Computed properties of Cd2Ir2AlSn3 (Cm)

This crystal was built from CaIrSn2 (Cmcm) by replacing Ca by Cd, then replacing 25% of the Sn by Al in an ordered pattern.

r2SCAN: meta-GGA DFT (VASP), gave the structure
PBEsol: plane-wave DFT (VASP), relaxed for itself
PET-MAD-S 1.6: machine-learned potential, relaxed for itself

Computing times, on virtual CPUs of a shared Intel Xeon server
Method | k-points | One run
r2SCAN (VASP) | 9×9×4 | not given
r2SCAN (GPAW) | 9×9×4 | 5.7 min on 8 CPUs
PBEsol (VASP) | 9×9×4 | not given
PET-MAD-S 1.6 | n/a | under 1 s on 1 CPU
One run is the wall time to compute the 8-atom cell from scratch, at fixed geometry with those k-points, plus any analysis of its bands, orbitals and charges, which differs between methods.

The density of states is a broadened average over interpolated bands, and can be 20% or more from the value at the Fermi level itself.

data_Cd2Ir2AlSn3
_symmetry_space_group_name_H-M 'Cm'
_symmetry_Int_Tables_number 8
_cell_length_a 9.807
_cell_length_b 4.037
_cell_length_c 8.108
_cell_angle_alpha 90
_cell_angle_beta 91
_cell_angle_gamma 90
loop_
_atom_site_label
_atom_site_fract_x
_atom_site_fract_y
_atom_site_fract_z
Cd1 0.0636 0 0.2305
Cd2 0.9364 0 0.7755
Al1 0.3402 0 0.054
Sn1 0.6411 0 0.9517
Sn2 0.6474 0 0.5427
Sn3 0.3622 0 0.451
Ir1 0.784 0 0.2411
Ir2 0.2252 0 0.7535

Formation energy (eV/atom): r2SCAN gives −0.246, PBEsol gives −0.248, PET-MAD-S 1.6 gives −0.232
Volume per atom (Å³): r2SCAN gives 20.06, PBEsol gives 19.64, PET-MAD-S 1.6 gives 19.77
Bulk modulus (GPa): PET-MAD-S 1.6 gives 101
Density of states within 0.4 eV of E_F (states/eV per atom): r2SCAN gives 0.31, PBEsol gives 0.33

It has no band gap in r2SCAN, and the states at the Fermi level are mainly Ir d and Sn p.

At 0 K, PET-MAD-S 1.6 finds no imaginary vibration in a supercell of 64 atoms. Its r2SCAN energy of mixing from CdIrSn2 and CdIrAl2 in the Cmcm structure is −4 meV/atom.